Relaxed structures: TiNbMnRu

The outermost plane of Mn on both faces of a (110) film of TiNbMnRu was replaced by Co, Ni or Re. The film has 16 atoms in its cell. They relaxed, at the in-plane lattice that an earlier step gave it.

A (110) film of TiNbMnRu, about 9 Å thick, relaxed in PBEsol:
16
Lattice="6.0869 0 0 0 4.3041 0 0 0 19.4561" pbc="T T F"
Ti 3.054 2.152 6.496
Nb 6.072 2.152 6.501
Ru 1.52 0 6.614
Mn 4.586 0 6.712
Nb 3.051 0 8.635
Ti 6.081 0 8.622
Mn 1.508 2.152 8.614
Ru 4.562 2.152 8.67
Ru 1.519 0 10.786
Mn 4.551 0 10.842
Nb 0.008 2.152 10.821
Ti 3.038 2.152 10.834
Mn 1.542 2.152 12.744
Ru 4.563 2.152 12.842
Ti 0.01 0 12.96
Nb 3.029 0 12.955

A (110) film of TiNbMnRu, about 9 Å thick, with Co for the outermost Mn, relaxed in PBEsol:
16
Lattice="6.0869 0 0 0 4.3041 0 0 0 19.4605" pbc="T T F"
Nb 0.03 2.152 6.46
Ti 3.034 2.152 6.454
Ru 1.518 0 6.632
Co 4.588 0 6.755
Ti 0.005 0 8.633
Mn 1.499 2.152 8.609
Ru 4.555 2.152 8.636
Nb 3.032 0 8.659
Ru 1.511 0 10.824
Ti 3.048 2.152 10.828
Nb 6.075 2.152 10.802
Mn 4.543 0 10.852
Co 1.545 2.152 12.706
Ru 4.561 2.152 12.828
Nb 3.073 0 13
Ti 6.077 0 13.007

A (110) film of TiNbMnRu, about 9 Å thick, with Ni for the outermost Mn, relaxed in PBEsol:
16
Lattice="6.0869 0 0 0 4.3041 0 0 0 19.4605" pbc="T T F"
Nb 0.077 2.152 6.466
Ti 2.996 2.152 6.451
Ru 1.525 0 6.621
Ni 4.57 0 6.707
Ti 0.018 0 8.64
Mn 1.495 2.152 8.61
Ru 4.554 2.152 8.615
Nb 3.026 0 8.68
Ru 1.51 0 10.846
Ti 3.061 2.152 10.821
Nb 6.069 2.152 10.781
Mn 4.539 0 10.851
Ni 1.526 2.152 12.754
Ru 4.568 2.152 12.84
Nb 3.121 0 12.994
Ti 6.04 0 13.01

A (110) film of TiNbMnRu, about 9 Å thick, with Re for the outermost Mn, relaxed in PBEsol:
16
Lattice="6.0869 0 0 0 4.3041 0 0 0 19.4605" pbc="T T F"
Nb 0.019 2.152 6.448
Ti 3.038 2.152 6.454
Ru 1.535 0 6.603
Re 4.567 0 6.558
Ti 0.003 0 8.629
Mn 1.51 2.152 8.638
Nb 3.028 0 8.656
Ru 4.56 2.152 8.654
Ru 1.517 0 10.807
Mn 4.553 0 10.822
Ti 3.047 2.152 10.832
Nb 6.071 2.152 10.804
Re 1.524 2.152 12.903
Ru 4.579 2.152 12.857
Nb 3.062 0 13.012
Ti 6.082 0 13.006
